Relaxed structures from a DFT study of interstitial Cl in CdSe (P63mc)

They can include metastable forms and reference structures, such as a clean host or a free molecule. Learned potentials proposed many of the starting structures, and made any amorphous part.

A periodic cell (Cd24ClSe24, charge +1), relaxed in HSE06:
49
Lattice="8.6326 0 -7.0431 -4.3163 7.476 -7.0431 4.3163 7.476 7.0431" pbc="T T T"
Cl 5.602 6.473 -11.688
Se 4.249 4.956 -7.971
Se 6.429 8.679 -7.922
Se 2.084 8.795 -7.939
Cd 2.133 6.293 -7.2
Cd 4.271 10.001 -7.121
Cd 8.556 9.971 -7.061
Cd 6.36 6.221 -7.029
Cd 8.586 2.364 -6.832
Se -0.152 6.547 -4.525
Se 2.249 6.596 -4.535
Se 4.43 10.073 -4.476
Se 4.279 2.535 -4.392
Se 6.297 6.23 -4.391
Se 8.601 9.962 -4.413
Se 0.035 10.182 -4.402
Se 6.238 13.804 -4.408
Se 8.737 2.452 -4.24
Cd 8.48 4.975 -3.558
Cd 2.222 1.2 -3.467
Cd 6.487 1.324 -3.528
Cd -1.902 8.692 -3.475
Cd 6.464 8.702 -3.504
Cd 2.234 9.077 -3.52
Cd 8.175 12.349 -3.51
Cd 4.163 12.487 -3.502
Cd 4.193 4.959 -3.437
Cd 10.711 8.714 -3.424
Cd -0.141 4.451 -3.09
Se 8.523 5.015 -0.91
Se 6.395 8.723 -0.871
Se 2.093 8.776 -0.907
Se -0.121 12.476 -0.851
Se 4.27 12.454 -0.87
Se 2.116 1.263 -0.831
Se 4.202 5.024 -0.84
Se 10.731 8.751 -0.804
Se -0.072 4.896 -0.596
Cd 2.094 13.695 -0.152
Cd 4.258 2.525 0.027
Cd 6.392 6.237 0.018
Cd 10.661 6.237 0.001
Cd 2.089 6.316 0.013
Cd 4.249 9.98 0.004
Cd 8.533 9.96 0.011
Se 1.977 6.292 2.648
Se 4.299 9.761 2.648
Se 6.35 6.242 2.658
Cd 4.136 5.147 3.564

A periodic cell (Cd24ClSe24, net moment 1 μB), relaxed in HSE06:
49
Lattice="8.6326 0 -7.0431 -4.3163 7.476 -7.0431 4.3163 7.476 7.0431" pbc="T T T"
Cl 4.975 6.678 -11.776
Cd 2.194 8.681 -10.537
Se 4.238 4.968 -7.906
Se 2.097 8.677 -7.89
Se 6.435 8.72 -7.947
Cd 6.417 6.232 -7.102
Cd -2.155 6.259 -7.061
Cd 4.254 9.946 -7.08
Cd 8.587 9.974 -7.071
Cd 2.053 6.19 -6.995
Cd -0.017 9.97 -6.975
Cd 6.427 13.68 -6.963
Cd 8.597 2.446 -6.93
Se -0.795 6.782 -4.723
Se 4.371 2.521 -4.378
Se 2.302 6.22 -4.364
Se 6.498 6.272 -4.449
Se 4.3 9.933 -4.434
Se 8.611 9.985 -4.41
Se 0.107 10.206 -4.36
Se 6.071 13.701 -4.355
Se 8.649 2.542 -4.302
Cd 2.224 1.321 -3.476
Cd 4.449 4.977 -3.469
Cd 8.607 5.032 -3.495
Cd 2.131 8.724 -3.538
Cd 6.462 8.729 -3.518
Cd -2.032 8.856 -3.529
Cd 3.998 12.356 -3.501
Cd 0.187 4.816 -3.369
Cd 10.768 8.787 -3.439
Cd 8.085 12.325 -3.421
Se 8.583 4.977 -0.859
Se 2.099 8.703 -0.884
Se 6.447 8.716 -0.877
Se 4.257 12.376 -0.89
Se 2.134 1.296 -0.847
Se -0.035 4.939 -0.79
Se 4.287 4.983 -0.849
Se 10.762 8.707 -0.81
Se -0.038 12.488 -0.827
Cd 2.128 6.229 0.013
Cd 6.438 6.227 0.02
Cd 4.264 9.913 0.004
Cd 8.594 9.957 0.029
Se 2.077 6.332 2.656
Se 6.352 6.344 2.652
Se 4.322 9.922 2.654
Cd 4.218 5.17 3.594

A periodic cell (Cd24ClSe24, charge -1), relaxed in HSE06:
49
Lattice="8.6326 0 -7.0431 -4.3163 7.476 -7.0431 4.3163 7.476 7.0431" pbc="T T T"
Cd 4.342 5.075 -10.537
Cd 2.237 8.674 -10.544
Cd 6.414 8.698 -10.52
Cl 4.325 7.484 -9.366
Se 4.316 4.764 -7.825
Se 1.952 8.812 -7.827
Se 6.662 8.842 -7.808
Cd 8.556 2.548 -7.117
Cd -2.074 6.253 -7.115
Cd 2.231 6.262 -7.135
Cd 6.391 6.279 -7.14
Cd 4.297 9.864 -7.144
Cd 6.448 13.606 -7.122
Se 8.635 2.589 -4.512
Se -2.056 6.207 -4.508
Se 2.215 6.247 -4.457
Se 6.459 6.267 -4.46
Se 4.308 9.931 -4.463
Se 6.412 13.649 -4.514
Se 4.359 2.442 -4.352
Se -0.055 9.977 -4.348
Se 8.681 10.029 -4.338
Cd 0.07 4.995 -3.604
Cd 4.341 4.966 -3.573
Cd 8.621 5.035 -3.612
Cd 2.142 8.732 -3.569
Cd 6.498 8.748 -3.577
Cd 4.301 12.416 -3.61
Se 8.597 4.918 -0.966
Se -0.04 5.034 -0.959
Se 4.373 12.456 -0.963
Se 2.075 1.267 -0.916
Se 4.239 4.995 -0.917
Se 6.477 8.638 -0.921
Se 10.79 8.642 -0.907
Se 2.211 8.763 -0.912
Se 0.06 12.501 -0.908
Cd 6.446 6.146 -0.055
Cd 2.104 6.274 -0.046
Cd 4.383 9.98 -0.049
Cd 4.146 2.551 0.073
Cd 8.632 9.789 0.067
Cd 0.15 10.066 0.084
Se 6.457 6.212 2.593
Se 2.169 6.277 2.602
Se 4.366 9.965 2.599
Cd 4.301 4.995 3.504
Cd 6.501 8.697 3.498
Cd 2.198 8.756 3.507

A periodic cell (Cd24ClSe24, net moment 1 μB), relaxed in HSE06:
49
Lattice="8.6326 0 -7.0431 -4.3163 7.476 -7.0431 4.3163 7.476 7.0431" pbc="T T T"
Cd 4.388 5.119 -10.494
Cd 2.286 8.726 -10.529
Cl 4.912 7.83 -9.238
Se 4.303 4.843 -7.855
Se 2.026 8.761 -7.877
Cd 2.209 6.255 -7.089
Se 6.599 8.778 -7.14
Cd 6.479 13.669 -7.051
Cd 4.19 9.942 -6.957
Cd 6.42 6.106 -6.947
Se 8.512 2.643 -4.686
Se -2.112 6.079 -4.7
Se 4.356 2.43 -4.372
Se 2.22 6.232 -4.437
Se -0.084 9.926 -4.36
Se 8.618 10.055 -4.374
Se 6.508 13.722 -4.424
Se 6.457 6.192 -4.304
Se 4.238 9.967 -4.32
Cd -2.332 8.641 -4.194
Cd 0.042 4.999 -3.681
Cd 6.456 8.731 -3.589
Cd 4.351 12.48 -3.584
Cd 4.308 4.91 -3.499
Cd 8.654 4.986 -3.51
Cd 2.095 8.685 -3.508
Se -0.071 5.064 -1.038
Se 10.714 8.644 -0.974
Se 4.4 12.438 -0.953
Se -0.023 12.486 -1.012
Se 2.076 1.263 -0.928
Se 8.642 4.917 -0.877
Se 4.251 4.964 -0.858
Se 6.477 8.646 -0.929
Se 2.206 8.719 -0.877
Cd -0.14 2.557 -0.269
Cd 2.194 13.663 -0.275
Cd 2.078 6.215 -0.052
Cd 6.46 6.166 -0.056
Cd 4.2 2.494 0.034
Cd 8.6 9.843 0.045
Cd 4.385 9.958 -0.049
Cd 0.231 10.131 0.041
Se 2.122 6.249 2.581
Se 6.474 6.202 2.597
Se 4.334 9.947 2.596
Cd 4.274 4.99 3.394
Cd 2.136 8.74 3.432
Cd 6.49 8.697 3.47

A periodic cell (Cd24ClSe24, charge +2, net moment 1 μB), relaxed in HSE06:
49
Lattice="8.6326 0 -7.0431 -4.3163 7.476 -7.0431 4.3163 7.476 7.0431" pbc="T T T"
Cd 6.335 8.848 -10.494
Se 4.286 4.903 -7.996
Se 6.33 8.686 -7.899
Se 2.052 8.843 -7.944
Cd 2.186 6.309 -7.495
Cd 8.498 9.916 -7.064
Cd 8.49 2.467 -7.003
Cd 6.33 6.228 -6.992
Cd -0.116 9.948 -6.955
Cd 4.223 10.02 -7.029
Se 0.598 6.607 -4.883
Se 2.901 6.682 -4.706
Se 4.155 2.484 -4.391
Se 8.534 2.546 -4.383
Cl -2.525 6.306 -4.433
Se 6.354 6.254 -4.369
Se 8.565 9.928 -4.427
Se 4.359 10.136 -4.391
Se 6.348 13.801 -4.351
Se -0.095 9.98 -4.319
Cd 8.333 12.345 -3.558
Cd 6.369 1.355 -3.535
Cd 8.526 5.028 -3.487
Cd 6.408 8.738 -3.484
Cd 4.201 12.581 -3.458
Cd 10.657 8.665 -3.441
Cd 2.205 9.077 -3.422
Cd -0.18 4.689 -3.301
Cd 4.375 4.836 -3.34
Se 8.5 5.017 -0.856
Se 2.056 8.725 -0.859
Se 6.338 8.695 -0.855
Se 2.043 1.258 -0.792
Se -0.123 4.985 -0.779
Se 4.205 4.963 -0.77
Se 10.661 8.722 -0.825
Se -0.172 12.432 -0.809
Se 4.221 12.47 -0.779
Cd 1.984 13.698 -0.152
Cd 2.064 6.246 0.02
Cd 10.631 6.241 0.045
Cd 4.217 9.945 0.026
Cd 8.476 9.918 0.016
Cd 6.365 6.23 0.078
Se 2.038 6.23 2.651
Se 6.326 6.232 2.72
Se 4.187 9.863 2.665
Cd 4.157 5.014 3.591
Cd 6.372 8.696 3.612

A periodic cell (Cd24ClSe24, charge +1), relaxed in DD-RSH-CAM:
49
Lattice="8.6326 0 -7.0431 -4.3163 7.476 -7.0431 4.3163 7.476 7.0431" pbc="T T T"
Cl 5.612 6.471 -11.683
Se 4.251 4.958 -7.974
Se 6.429 8.678 -7.925
Se 2.083 8.795 -7.939
Cd 2.131 6.292 -7.202
Cd 4.273 10 -7.123
Cd 8.555 9.971 -7.062
Cd 6.361 6.222 -7.027
Cd 8.587 2.364 -6.829
Se -0.148 6.55 -4.532
Se 2.236 6.592 -4.534
Se 4.432 10.071 -4.477
Se 4.279 2.537 -4.393
Se 6.292 6.228 -4.39
Se 8.605 9.964 -4.413
Se 0.033 10.185 -4.401
Se 6.238 13.806 -4.408
Se 8.741 2.45 -4.235
Cd 8.479 4.974 -3.56
Cd 2.223 1.2 -3.467
Cd 6.487 1.326 -3.528
Cd -1.902 8.687 -3.479
Cd 6.466 8.7 -3.506
Cd 2.231 9.077 -3.521
Cd 8.183 12.356 -3.515
Cd 4.163 12.487 -3.504
Cd 4.186 4.96 -3.437
Cd 10.711 8.712 -3.425
Cd -0.145 4.453 -3.091
Se 8.523 5.016 -0.911
Se 6.396 8.723 -0.871
Se 2.092 8.776 -0.908
Se 4.269 12.453 -0.871
Se 2.115 1.261 -0.83
Se 4.2 5.023 -0.84
Se 10.732 8.753 -0.804
Se -0.117 12.477 -0.847
Se -0.072 4.895 -0.594
Cd 2.097 13.695 -0.14
Cd 4.258 2.525 0.028
Cd 6.391 6.237 0.018
Cd 10.662 6.237 0
Cd 2.089 6.317 0.013
Cd 4.249 9.979 0.004
Cd 8.533 9.961 0.011
Se 1.974 6.292 2.647
Se 4.3 9.76 2.647
Se 6.349 6.241 2.659
Cd 4.134 5.148 3.566

A periodic cell (Cd24ClSe24, net moment 1 μB), relaxed in DD-RSH-CAM:
49
Lattice="8.6326 0 -7.0431 -4.3163 7.476 -7.0431 4.3163 7.476 7.0431" pbc="T T T"
Cl 4.981 6.685 -11.779
Cd 2.195 8.679 -10.537
Se 4.238 4.97 -7.909
Se 2.097 8.676 -7.89
Se 6.435 8.719 -7.95
Cd 6.416 6.233 -7.102
Cd -2.158 6.258 -7.058
Cd 4.254 9.945 -7.081
Cd 8.586 9.973 -7.071
Cd 2.052 6.189 -6.996
Cd -0.018 9.969 -6.973
Cd 6.429 13.681 -6.96
Cd 8.597 2.445 -6.929
Se -0.794 6.78 -4.721
Se 6.499 6.272 -4.45
Se 4.374 2.521 -4.378
Se 2.301 6.218 -4.364
Se 4.3 9.93 -4.434
Se 8.613 9.989 -4.41
Se 0.105 10.208 -4.357
Se 6.068 13.7 -4.353
Se 8.648 2.544 -4.301
Cd 2.224 1.322 -3.476
Cd 4.45 4.976 -3.468
Cd 8.607 5.034 -3.494
Cd 2.129 8.723 -3.539
Cd 6.463 8.728 -3.519
Cd -2.036 8.856 -3.532
Cd 3.995 12.355 -3.502
Cd 0.193 4.811 -3.366
Cd 10.767 8.787 -3.439
Cd 8.092 12.334 -3.426
Se 8.585 4.978 -0.857
Se 2.099 8.703 -0.885
Se 6.448 8.716 -0.877
Se 4.254 12.376 -0.89
Se 2.133 1.294 -0.847
Se -0.036 4.938 -0.787
Se 4.287 4.982 -0.848
Se 10.761 8.706 -0.809
Se -0.038 12.486 -0.826
Cd 2.128 6.229 0.012
Cd 6.439 6.227 0.02
Cd 4.264 9.912 0.003
Cd 8.594 9.958 0.029
Se 2.075 6.334 2.654
Se 6.35 6.346 2.652
Se 4.32 9.919 2.652
Cd 4.216 5.173 3.595

A periodic cell (Cd24ClSe24, charge -1), relaxed in DD-RSH-CAM:
49
Lattice="8.6326 0 -7.0431 -4.3163 7.476 -7.0431 4.3163 7.476 7.0431" pbc="T T T"
Cd 4.342 5.081 -10.533
Cd 2.242 8.671 -10.539
Cd 6.409 8.695 -10.515
Cl 4.325 7.484 -9.361
Se 4.317 4.758 -7.823
Se 1.948 8.814 -7.825
Se 6.667 8.845 -7.806
Cd 8.554 2.549 -7.118
Cd -2.073 6.254 -7.116
Cd 2.235 6.264 -7.14
Cd 6.387 6.282 -7.144
Cd 4.298 9.86 -7.148
Cd 6.448 13.604 -7.123
Se 8.636 2.589 -4.511
Se -2.057 6.207 -4.507
Se 2.216 6.246 -4.461
Se 6.459 6.268 -4.464
Se 4.307 9.93 -4.467
Se 6.412 13.649 -4.514
Se 4.364 2.439 -4.349
Se -0.059 9.974 -4.344
Se 8.681 10.034 -4.334
Cd 0.07 4.995 -3.604
Cd 4.342 4.965 -3.575
Cd 8.62 5.036 -3.612
Cd 2.141 8.731 -3.571
Cd 6.497 8.749 -3.58
Cd 4.301 12.415 -3.61
Se 8.596 4.915 -0.966
Se -0.042 5.036 -0.959
Se 4.376 12.457 -0.963
Se 2.073 1.268 -0.917
Se 4.238 4.996 -0.918
Se 6.477 8.637 -0.923
Se 10.791 8.639 -0.908
Se 2.213 8.763 -0.914
Se 0.062 12.502 -0.909
Cd 6.446 6.144 -0.056
Cd 2.103 6.275 -0.046
Cd 4.384 9.981 -0.05
Cd 4.142 2.554 0.075
Cd 8.632 9.784 0.069
Cd 0.154 10.069 0.086
Se 6.457 6.212 2.593
Se 2.168 6.278 2.602
Se 4.367 9.965 2.599
Cd 4.3 4.994 3.503
Cd 6.503 8.696 3.498
Cd 2.198 8.758 3.507

A periodic cell (Cd24ClSe24, net moment 1 μB), relaxed in DD-RSH-CAM:
49
Lattice="8.6326 0 -7.0431 -4.3163 7.476 -7.0431 4.3163 7.476 7.0431" pbc="T T T"
Cd 4.39 5.124 -10.49
Cd 2.293 8.724 -10.526
Cl 4.91 7.828 -9.233
Se 4.301 4.838 -7.853
Se 2.021 8.761 -7.876
Cd 2.21 6.255 -7.091
Se 6.604 8.78 -7.141
Cd 6.478 13.669 -7.051
Cd 6.416 6.106 -6.95
Cd 4.189 9.938 -6.961
Se 8.511 2.647 -4.689
Se -2.111 6.077 -4.703
Se 4.362 2.426 -4.368
Se 2.222 6.232 -4.438
Se -0.088 9.923 -4.354
Se 8.615 10.06 -4.374
Se 6.509 13.722 -4.424
Se 6.458 6.194 -4.307
Se 4.238 9.967 -4.324
Cd -2.339 8.637 -4.187
Cd 0.042 4.999 -3.683
Cd 6.456 8.732 -3.588
Cd 4.353 12.48 -3.585
Cd 4.309 4.909 -3.5
Cd 8.654 4.988 -3.509
Cd 2.095 8.685 -3.509
Se -0.074 5.068 -1.04
Se 10.713 8.642 -0.976
Se 4.402 12.437 -0.953
Se -0.025 12.489 -1.016
Se 2.075 1.264 -0.924
Se 8.643 4.914 -0.876
Se 4.251 4.966 -0.858
Se 6.477 8.644 -0.929
Se 2.208 8.717 -0.878
Cd -0.142 2.559 -0.272
Cd 2.194 13.662 -0.278
Cd 2.077 6.215 -0.052
Cd 6.461 6.165 -0.056
Cd 4.199 2.497 0.038
Cd 8.601 9.84 0.048
Cd 4.386 9.958 -0.049
Cd 0.239 10.136 0.041
Se 2.121 6.25 2.581
Se 6.475 6.202 2.597
Se 4.335 9.946 2.598
Cd 4.274 4.99 3.391
Cd 2.133 8.742 3.43
Cd 6.492 8.698 3.472

A periodic cell (Cd24ClSe24, charge +2, net moment 1 μB), relaxed in DD-RSH-CAM:
49
Lattice="8.6326 0 -7.0431 -4.3163 7.476 -7.0431 4.3163 7.476 7.0431" pbc="T T T"
Cd 6.334 8.836 -10.498
Se 4.292 4.901 -8.003
Se 6.329 8.684 -7.903
Se 2.052 8.845 -7.945
Cd 2.189 6.309 -7.502
Cd 8.497 9.915 -7.065
Cd 8.49 2.469 -7.003
Cd 6.329 6.228 -6.992
Cd -0.117 9.948 -6.953
Cd 4.224 10.019 -7.028
Se 0.601 6.615 -4.891
Se 2.89 6.679 -4.713
Se 4.152 2.484 -4.392
Se 8.536 2.545 -4.382
Cl -2.515 6.302 -4.433
Se 6.346 6.254 -4.368
Se 8.568 9.929 -4.428
Se 4.362 10.139 -4.39
Se -0.097 9.975 -4.316
Se 6.352 13.802 -4.347
Cd 8.346 12.35 -3.565
Cd 6.368 1.357 -3.536
Cd 8.522 5.029 -3.489
Cd 6.41 8.739 -3.485
Cd 4.203 12.583 -3.454
Cd 10.658 8.665 -3.442
Cd 2.207 9.078 -3.423
Cd -0.191 4.693 -3.302
Cd 4.37 4.836 -3.339
Se 8.5 5.017 -0.857
Se 2.056 8.725 -0.86
Se 6.337 8.694 -0.855
Se 2.043 1.257 -0.79
Se -0.123 4.987 -0.78
Se 4.204 4.963 -0.767
Se 10.662 8.722 -0.824
Se -0.171 12.432 -0.805
Se 4.222 12.472 -0.771
Cd 1.984 13.698 -0.141
Cd 2.064 6.247 0.021
Cd 10.631 6.241 0.048
Cd 4.216 9.944 0.026
Cd 8.476 9.919 0.014
Cd 6.365 6.23 0.079
Se 2.037 6.229 2.652
Se 6.325 6.23 2.723
Se 4.187 9.865 2.665
Cd 4.155 5.012 3.592
Cd 6.371 8.695 3.612
